Relaxed structures: ScAlN2

In ScAlN2, one Al atom in 12 (site 1 of 2) was replaced by Ga or Cd. All runs used one cell of 48 atoms, in which the atoms and the lattice relaxed.

Ga substituting for Al (site 1 of 2) in ScAlN2 (P-3m1), 1 in 12, relaxed in PBEsol (Quantum ESPRESSO):
{"group": "P3m1", "cell": {"a": 6.053, "c": 14.808}, "sites": [["Al", "1b", "1/3", "2/3", 0.4989], ["Al", "1c", "2/3", "1/3", 0.3428], ["Al", "3d", 0.0001, 0.5001, 0.6568], ["Al", "3d", 0.1666, 0.3332, 0.3428], ["Al", "3d", 0.3335, 0.1667, 0.4997], ["Ga", "1a", 0, 0, 0.6583], ["N", "1a", 0, 0, 0.4218], ["N", "1a", 0, 0, 0.9108], ["N", "1b", "1/3", "2/3", 0.2667], ["N", "1b", "1/3", "2/3", 0.7333], ["N", "1c", "2/3", "1/3", 0.0889], ["N", "1c", "2/3", "1/3", 0.5779], ["N", "3d", 0.0007, 0.5004, 0.9116], ["N", "3d", 0.1666, 0.3331, 0.089], ["N", "3d", 0.1693, 0.3386, 0.577], ["N", "3d", 0.3332, 0.1666, 0.2668], ["N", "3d", 0.3394, 0.1697, 0.7342], ["N", "3d", 0.5002, 0.0004, 0.4211], ["Sc", "1a", 0, 0, 0.178], ["Sc", "1b", "1/3", "2/3", 0.0002], ["Sc", "1c", "2/3", "1/3", 0.8233], ["Sc", "3d", 0, 0.5, 0.178], ["Sc", "3d", 0.1668, 0.3336, 0.8223], ["Sc", "3d", 0.3332, 0.1666, 0.0003]]}

Cd substituting for Al (site 1 of 2) in ScAlN2 (P-3m1), 1 in 12, relaxed in PBEsol (Quantum ESPRESSO):
{"group": "P3m1", "cell": {"a": 6.088, "c": 14.873}, "sites": [["Al", "1b", "1/3", "2/3", 0.4968], ["Al", "1c", "2/3", "1/3", 0.3421], ["Al", "3d", 0.1666, 0.3332, 0.342], ["Al", "3d", 0.3348, 0.1674, 0.4986], ["Al", "3d", 0.5002, 0.0003, 0.6569], ["Cd", "1a", 0, 0, 0.6588], ["N", "1a", 0, 0, 0.4211], ["N", "1a", 0, 0, 0.9112], ["N", "1b", "1/3", "2/3", 0.2658], ["N", "1b", "1/3", "2/3", 0.7341], ["N", "1c", "2/3", "1/3", 0.0892], ["N", "1c", "2/3", "1/3", 0.577], ["N", "3d", 0.0026, 0.5013, 0.9138], ["N", "3d", 0.1664, 0.3329, 0.0894], ["N", "3d", 0.1771, 0.3543, 0.5728], ["N", "3d", 0.3325, 0.1663, 0.2657], ["N", "3d", 0.3564, 0.1782, 0.7384], ["N", "3d", 0.5014, 0.0027, 0.4186], ["Sc", "1a", 0, 0, 0.1781], ["Sc", "1b", "1/3", "2/3", 0.0013], ["Sc", "1c", "2/3", "1/3", 0.8288], ["Sc", "3d", 0.1668, 0.3337, 0.8228], ["Sc", "3d", 0.3325, 0.1663, 0.0014], ["Sc", "3d", 0.5, 0, 0.1781]]}
